Relaxed structures: GaB2N2Sb

Hydrostatic pressure was applied to GaB2N2Sb. The atoms and the lattice relaxed at each pressure.

GaB2N2Sb (Cm), at 2 GPa, relaxed in rVV10 (VASP):
{"group": "Cm", "cell": {"a": 6.793, "b": 7.035, "c": 4.966, "beta": 116.02}, "sites": [["B", "2a", 0.0701, 0.5, 0.2656], ["B", "2a", 0.4714, 0, 0.6854], ["Ga", "2a", 0.091, 0, 0.1432], ["N", "2a", 0.018, 0.5, 0.9646], ["N", "2a", 0.4128, 0, 0.3851], ["Sb", "2a", 0.4368, 0.5, 0.556]]}

GaB2N2Sb (Cm), at 4 GPa, relaxed in rVV10 (VASP):
{"group": "Cm", "cell": {"a": 6.745, "b": 6.59, "c": 5.011, "beta": 117.16}, "sites": [["B", "2a", 0.0708, 0.5, 0.265], ["B", "2a", 0.4741, 0, 0.6869], ["Ga", "2a", 0.0854, 0, 0.1403], ["N", "2a", 0.0121, 0.5, 0.9625], ["N", "2a", 0.4157, 0, 0.3873], ["Sb", "2a", 0.442, 0.5, 0.558]]}

GaB2N2Sb (Cm), at 8 GPa, relaxed in rVV10 (VASP):
{"group": "Cm", "cell": {"a": 6.696, "b": 5.938, "c": 5.082, "beta": 119.37}, "sites": [["B", "2a", 0.0714, 0.5, 0.2627], ["B", "2a", 0.4822, 0, 0.689], ["Ga", "2a", 0.0721, 0, 0.138], ["N", "2a", 0.0043, 0.5, 0.9567], ["N", "2a", 0.4191, 0, 0.3869], ["Sb", "2a", 0.451, 0.5, 0.5666]]}
